Relaxed structures: AuCuGa2O4

Hydrostatic pressure was applied to AuCuGa2O4. The atoms and the lattice relaxed at each pressure.

AuCuGa2O4 (P-6m2), relaxed in HSE06 (our DFT code):
{"group": "P-6m2", "cell": {"a": 2.998, "c": 11.835}, "sites": [["Au", "1d", "1/3", "2/3", 0.5], ["Cu", "1a", 0, 0, 0], ["Ga", "2i", "2/3", "1/3", 0.2409], ["O", "2g", 0, 0, 0.1566], ["O", "2h", "1/3", "2/3", 0.3243]]}

AuCuGa2O4 (P-6m2), relaxed in r2SCAN+D4 (VASP):
{"group": "P-6m2", "cell": {"a": 2.981, "c": 11.884}, "sites": [["Au", "1d", "1/3", "2/3", 0.5], ["Cu", "1a", 0, 0, 0], ["Ga", "2i", "2/3", "1/3", 0.2403], ["O", "2g", 0, 0, 0.1556], ["O", "2h", "1/3", "2/3", 0.324]]}

AuCuGa2O4 (P-6m2), at 4 GPa, relaxed in HSE06 (our DFT code):
{"group": "P-6m2", "cell": {"a": 2.97, "c": 11.79}, "sites": [["Au", "1d", "1/3", "2/3", 0.5], ["Cu", "1a", 0, 0, 0], ["Ga", "2i", "2/3", "1/3", 0.2408], ["O", "2g", 0, 0, 0.1562], ["O", "2h", "1/3", "2/3", 0.3246]]}

AuCuGa2O4 (P-6m2), at 4 GPa, relaxed in PBEsol (our DFT code):
{"group": "P-6m2", "cell": {"a": 2.956, "c": 11.806}, "sites": [["Au", "1d", "1/3", "2/3", 0.5], ["Cu", "1a", 0, 0, 0], ["Ga", "2i", "2/3", "1/3", 0.2404], ["O", "2g", 0, 0, 0.1549], ["O", "2h", "1/3", "2/3", 0.3249]]}

AuCuGa2O4 (P-6m2), at 4 GPa, relaxed in r2SCAN (our DFT code):
{"group": "P-6m2", "cell": {"a": 2.958, "c": 11.835}, "sites": [["Au", "1d", "1/3", "2/3", 0.5], ["Cu", "1a", 0, 0, 0], ["Ga", "2i", "2/3", "1/3", 0.2402], ["O", "2g", 0, 0, 0.1553], ["O", "2h", "1/3", "2/3", 0.324]]}

AuCuGa2O4 (P-6m2), at 4 GPa, relaxed in LDA+U (Quantum ESPRESSO):
{"group": "P-6m2", "cell": {"a": 2.929, "c": 11.747}, "sites": [["Au", "1d", "1/3", "2/3", 0.5], ["Cu", "1a", 0, 0, 0], ["Ga", "2i", "2/3", "1/3", 0.2406], ["O", "2g", 0, 0, 0.1552], ["O", "2h", "1/3", "2/3", 0.3252]]}

AuCuGa2O4 (P-6m2), at 4 GPa, relaxed in r2SCAN+D4 (VASP):
{"group": "P-6m2", "cell": {"a": 2.954, "c": 11.842}, "sites": [["Au", "1d", "1/3", "2/3", 0.5], ["Cu", "1a", 0, 0, 0], ["Ga", "2i", "2/3", "1/3", 0.2403], ["O", "2g", 0, 0, 0.1552], ["O", "2h", "1/3", "2/3", 0.3244]]}

AuCuGa2O4 (P-6m2), at 8 GPa, relaxed in HSE06 (our DFT code):
{"group": "P-6m2", "cell": {"a": 2.944, "c": 11.751}, "sites": [["Au", "1d", "1/3", "2/3", 0.5], ["Cu", "1a", 0, 0, 0], ["Ga", "2i", "2/3", "1/3", 0.2408], ["O", "2g", 0, 0, 0.1558], ["O", "2h", "1/3", "2/3", 0.3249]]}

AuCuGa2O4 (P-6m2), at 8 GPa, relaxed in PBEsol (our DFT code):
{"group": "P-6m2", "cell": {"a": 2.93, "c": 11.77}, "sites": [["Au", "1d", "1/3", "2/3", 0.5], ["Cu", "1a", 0, 0, 0], ["Ga", "2i", "2/3", "1/3", 0.2403], ["O", "2g", 0, 0, 0.1546], ["O", "2h", "1/3", "2/3", 0.3252]]}

AuCuGa2O4 (P-6m2), at 8 GPa, relaxed in r2SCAN (our DFT code):
{"group": "P-6m2", "cell": {"a": 2.933, "c": 11.796}, "sites": [["Au", "1d", "1/3", "2/3", 0.5], ["Cu", "1a", 0, 0, 0], ["Ga", "2i", "2/3", "1/3", 0.2401], ["O", "2g", 0, 0, 0.155], ["O", "2h", "1/3", "2/3", 0.3244]]}

AuCuGa2O4 (P-6m2), at 8 GPa, relaxed in LDA+U (Quantum ESPRESSO):
{"group": "P-6m2", "cell": {"a": 2.905, "c": 11.714}, "sites": [["Au", "1d", "1/3", "2/3", 0.5], ["Cu", "1a", 0, 0, 0], ["Ga", "2i", "2/3", "1/3", 0.2406], ["O", "2g", 0, 0, 0.1548], ["O", "2h", "1/3", "2/3", 0.3255]]}

AuCuGa2O4 (P-6m2), at 8 GPa, relaxed in r2SCAN+D4 (VASP):
{"group": "P-6m2", "cell": {"a": 2.929, "c": 11.804}, "sites": [["Au", "1d", "1/3", "2/3", 0.5], ["Cu", "1a", 0, 0, 0], ["Ga", "2i", "2/3", "1/3", 0.2403], ["O", "2g", 0, 0, 0.1549], ["O", "2h", "1/3", "2/3", 0.3247]]}

AuCuGa2O4 (P-6m2), at 16 GPa, relaxed in HSE06 (our DFT code):
{"group": "P-6m2", "cell": {"a": 2.899, "c": 11.683}, "sites": [["Au", "1d", "1/3", "2/3", 0.5], ["Cu", "1a", 0, 0, 0], ["Ga", "2i", "2/3", "1/3", 0.2407], ["O", "2g", 0, 0, 0.1552], ["O", "2h", "1/3", "2/3", 0.3255]]}

AuCuGa2O4 (P-6m2), at 16 GPa, relaxed in PBEsol (our DFT code):
{"group": "P-6m2", "cell": {"a": 2.883, "c": 11.707}, "sites": [["Au", "1d", "1/3", "2/3", 0.5], ["Cu", "1a", 0, 0, 0], ["Ga", "2i", "2/3", "1/3", 0.2403], ["O", "2g", 0, 0, 0.1539], ["O", "2h", "1/3", "2/3", 0.3259]]}

AuCuGa2O4 (P-6m2), at 16 GPa, relaxed in r2SCAN (our DFT code):
{"group": "P-6m2", "cell": {"a": 2.889, "c": 11.729}, "sites": [["Au", "1d", "1/3", "2/3", 0.5], ["Cu", "1a", 0, 0, 0], ["Ga", "2i", "2/3", "1/3", 0.2401], ["O", "2g", 0, 0, 0.1544], ["O", "2h", "1/3", "2/3", 0.325]]}

AuCuGa2O4 (P-6m2), at 16 GPa, relaxed in LDA+U (Quantum ESPRESSO):
{"group": "P-6m2", "cell": {"a": 2.862, "c": 11.657}, "sites": [["Au", "1d", "1/3", "2/3", 0.5], ["Cu", "1a", 0, 0, 0], ["Ga", "2i", "2/3", "1/3", 0.2405], ["O", "2g", 0, 0, 0.1541], ["O", "2h", "1/3", "2/3", 0.326]]}

AuCuGa2O4 (P-6m2), at 16 GPa, relaxed in r2SCAN+D4 (VASP):
{"group": "P-6m2", "cell": {"a": 2.886, "c": 11.74}, "sites": [["Au", "1d", "1/3", "2/3", 0.5], ["Cu", "1a", 0, 0, 0], ["Ga", "2i", "2/3", "1/3", 0.2402], ["O", "2g", 0, 0, 0.1543], ["O", "2h", "1/3", "2/3", 0.3254]]}
